Relaxed structures: SnPb2Se2Te

In SnPb2Se2Te, one Sn atom in 5 was replaced by Al, Ga or Sb. All runs used one cell of 30 atoms, in which the atoms and the lattice relaxed.

SnPb2Se2Te (C2/m), relaxed in PBEsol (VASP):
{"group": "C2/m", "cell": {"a": 7.516, "b": 13.092, "c": 4.336, "beta": 124.95}, "sites": [["Pb", "4g", 0, 0.3204, 0], ["Se", "4h", 0, 0.1564, 0.5], ["Sn", "2a", 0, 0, 0], ["Te", "2d", 0, 0.5, 0.5]]}

SnPb2Se2Te (C2/m), relaxed in LAK (VASP):
{"group": "C2/m", "cell": {"a": 7.835, "b": 13.572, "c": 4.517, "beta": 125.09}, "sites": [["Pb", "4g", 0, 0.3227, 0], ["Se", "4h", 0, 0.1605, 0.5], ["Sn", "2a", 0, 0, 0], ["Te", "2d", 0, 0.5, 0.5]]}

SnPb2Se2Te (C2/m), relaxed in LDA (CP2K):
{"group": "C2/m", "cell": {"a": 7.432, "b": 12.912, "c": 4.285, "beta": 124.92}, "sites": [["Pb", "4g", 0, 0.3206, 0], ["Se", "4h", 0, 0.1575, 0.5], ["Sn", "2a", 0, 0, 0], ["Te", "2d", 0, 0.5, 0.5]]}

Al substituting for Sn in SnPb2Se2Te (C2/m), 1 in 5, relaxed in PBEsol (VASP):
{"group": "C2/m", "cell": {"a": 14.33, "b": 13.047, "c": 10.583, "beta": 119.38}, "sites": [["Al", "2a", 0, 0, 0], ["Pb", "4g", 0, 0.3203, 0], ["Pb", "8j", 0.1009, 0.1785, 0.3995], ["Pb", "8j", 0.2017, 0.3199, 0.8043], ["Se", "4h", 0, 0.342, 0.5], ["Se", "8j", 0.0895, 0.1422, 0.9099], ["Se", "8j", 0.2012, 0.3437, 0.3005], ["Sn", "4i", 0.1029, 0.5, 0.4059], ["Sn", "4i", 0.199, 0, 0.803], ["Te", "2c", 0, 0, 0.5], ["Te", "4i", 0.0948, 0.5, 0.8912], ["Te", "4i", 0.1871, 0, 0.2731]]}

Al substituting for Sn in SnPb2Se2Te (C2/m), 1 in 5, relaxed in LAK (VASP) (doubtful: the cells may differ in a second way, such as a distortion that only some of them made, so their differences needn't come from the stated change):
{"group": "C2/m", "cell": {"a": 15.27, "b": 13.745, "c": 11.089, "beta": 120.37}, "sites": [["Al", "2a", 0, 0, 0], ["Pb", "4g", 0, 0.3349, 0], ["Pb", "8j", 0.111, 0.1768, 0.4133], ["Pb", "8j", 0.2207, 0.3264, 0.8058], ["Se", "4h", 0, 0.3495, 0.5], ["Se", "8j", 0.0811, 0.1343, 0.9151], ["Se", "8j", 0.1989, 0.323, 0.3002], ["Sn", "4i", 0.0786, 0.5, 0.4012], ["Sn", "4i", 0.1695, 0, 0.8167], ["Te", "2c", 0, 0, 0.5], ["Te", "4i", 0.0951, 0.5, 0.8965], ["Te", "4i", 0.1811, 0, 0.2732]]}

Al substituting for Sn in SnPb2Se2Te (C2/m), 1 in 5, relaxed in LDA (CP2K):
{"group": "C2/m", "cell": {"a": 14.12, "b": 12.82, "c": 10.566, "beta": 119.64}, "sites": [["Al", "2a", 0, 0, 0], ["Pb", "4g", 0, 0.3209, 0], ["Pb", "8j", 0.1006, 0.1785, 0.3989], ["Pb", "8j", 0.202, 0.3194, 0.8046], ["Se", "4h", 0, 0.3415, 0.5], ["Se", "8j", 0.0896, 0.1437, 0.91], ["Se", "8j", 0.2007, 0.3422, 0.3008], ["Sn", "4i", 0.1031, 0.5, 0.4059], ["Sn", "4i", 0.1991, 0, 0.8028], ["Te", "2c", 0, 0, 0.5], ["Te", "4i", 0.0962, 0.5, 0.8917], ["Te", "4i", 0.1905, 0, 0.2764]]}

Ga substituting for Sn in SnPb2Se2Te (C2/m), 1 in 5, relaxed in PBEsol (VASP):
{"group": "C2/m", "cell": {"a": 14.404, "b": 13.053, "c": 10.604, "beta": 119.37}, "sites": [["Ga", "2a", 0, 0, 0], ["Pb", "4g", 0, 0.3202, 0], ["Pb", "8j", 0.0998, 0.1776, 0.397], ["Pb", "8j", 0.1988, 0.3189, 0.801], ["Se", "4h", 0, 0.3427, 0.5], ["Se", "8j", 0.1003, 0.1562, 0.9011], ["Se", "8j", 0.2001, 0.3432, 0.3003], ["Sn", "4i", 0.1051, 0.5, 0.4085], ["Sn", "4i", 0.1995, 0, 0.804], ["Te", "2c", 0, 0, 0.5], ["Te", "4i", 0.0976, 0.5, 0.8967], ["Te", "4i", 0.1945, 0, 0.2903]]}

Ga substituting for Sn in SnPb2Se2Te (C2/m), 1 in 5, relaxed in LAK (VASP) (doubtful: the cells may differ in a second way, such as a distortion that only some of them made, so their differences needn't come from the stated change):
{"group": "C2/m", "cell": {"a": 15.336, "b": 13.822, "c": 11.171, "beta": 121.28}, "sites": [["Ga", "2a", 0, 0, 0], ["Pb", "4g", 0, 0.3358, 0], ["Pb", "8j", 0.1121, 0.1691, 0.4026], ["Pb", "8j", 0.2046, 0.311, 0.8026], ["Se", "4h", 0, 0.3534, 0.5], ["Se", "8j", 0.108, 0.1577, 0.8952], ["Se", "8j", 0.1992, 0.3208, 0.2979], ["Sn", "4i", 0.0842, 0.5, 0.4149], ["Sn", "4i", 0.1822, 0, 0.8138], ["Te", "2c", 0, 0, 0.5], ["Te", "4i", 0.097, 0.5, 0.9057], ["Te", "4i", 0.197, 0, 0.3002]]}

Ga substituting for Sn in SnPb2Se2Te (C2/m), 1 in 5, relaxed in LDA (CP2K):
{"group": "C2/m", "cell": {"a": 14.218, "b": 12.878, "c": 10.471, "beta": 119.28}, "sites": [["Ga", "2a", 0, 0, 0], ["Pb", "4g", 0, 0.321, 0], ["Pb", "8j", 0.0999, 0.1771, 0.3967], ["Pb", "8j", 0.1982, 0.3183, 0.8008], ["Se", "4h", 0, 0.3417, 0.5], ["Se", "8j", 0.1001, 0.1571, 0.9012], ["Se", "8j", 0.2001, 0.3421, 0.3001], ["Sn", "4i", 0.1051, 0.5, 0.4091], ["Sn", "4i", 0.1998, 0, 0.8038], ["Te", "2c", 0, 0, 0.5], ["Te", "4i", 0.0979, 0.5, 0.8969], ["Te", "4i", 0.1946, 0, 0.2904]]}

Sb substituting for Sn in SnPb2Se2Te (C2/m), 1 in 5, relaxed in PBEsol (VASP):
{"group": "C2/m", "cell": {"a": 14.469, "b": 13.091, "c": 10.651, "beta": 119.15}, "sites": [["Pb", "4g", 0, 0.3222, 0], ["Pb", "8j", 0.1011, 0.1788, 0.4017], ["Pb", "8j", 0.2001, 0.3203, 0.8003], ["Sb", "2a", 0, 0, 0], ["Se", "4h", 0, 0.3415, 0.5], ["Se", "8j", 0.0971, 0.1534, 0.9034], ["Se", "8j", 0.2002, 0.343, 0.3002], ["Sn", "4i", 0.0987, 0.5, 0.399], ["Sn", "4i", 0.2004, 0, 0.7994], ["Te", "2c", 0, 0, 0.5], ["Te", "4i", 0.0986, 0.5, 0.8968], ["Te", "4i", 0.1983, 0, 0.2932]]}

Sb substituting for Sn in SnPb2Se2Te (C2/m), 1 in 5, relaxed in LAK (VASP) (doubtful: the cells may differ in a second way, such as a distortion that only some of them made, so their differences needn't come from the stated change):
{"group": "C2/m", "cell": {"a": 15.386, "b": 13.676, "c": 11.233, "beta": 120.7}, "sites": [["Pb", "4g", 0, 0.3092, 0], ["Pb", "8j", 0.0873, 0.1758, 0.3943], ["Pb", "8j", 0.1959, 0.334, 0.798], ["Sb", "2a", 0, 0, 0], ["Se", "4h", 0, 0.3195, 0.5], ["Se", "8j", 0.0886, 0.1575, 0.9069], ["Se", "8j", 0.1972, 0.3501, 0.2993], ["Sn", "4i", 0.1133, 0.5, 0.3849], ["Sn", "4i", 0.2207, 0, 0.7912], ["Te", "2c", 0, 0, 0.5], ["Te", "4i", 0.1, 0.5, 0.8919], ["Te", "4i", 0.2023, 0, 0.2896]]}

Sb substituting for Sn in SnPb2Se2Te (C2/m), 1 in 5, relaxed in LDA (CP2K):
{"group": "C2/m", "cell": {"a": 14.304, "b": 12.928, "c": 10.53, "beta": 119.1}, "sites": [["Pb", "4g", 0, 0.3221, 0], ["Pb", "8j", 0.101, 0.1791, 0.4022], ["Pb", "8j", 0.2005, 0.3209, 0.8002], ["Sb", "2a", 0, 0, 0], ["Se", "4h", 0, 0.3406, 0.5], ["Se", "8j", 0.0978, 0.1553, 0.9028], ["Se", "8j", 0.2002, 0.342, 0.3002], ["Sn", "4i", 0.0984, 0.5, 0.398], ["Sn", "4i", 0.1999, 0, 0.7993], ["Te", "2c", 0, 0, 0.5], ["Te", "4i", 0.0987, 0.5, 0.8974], ["Te", "4i", 0.1988, 0, 0.2948]]}
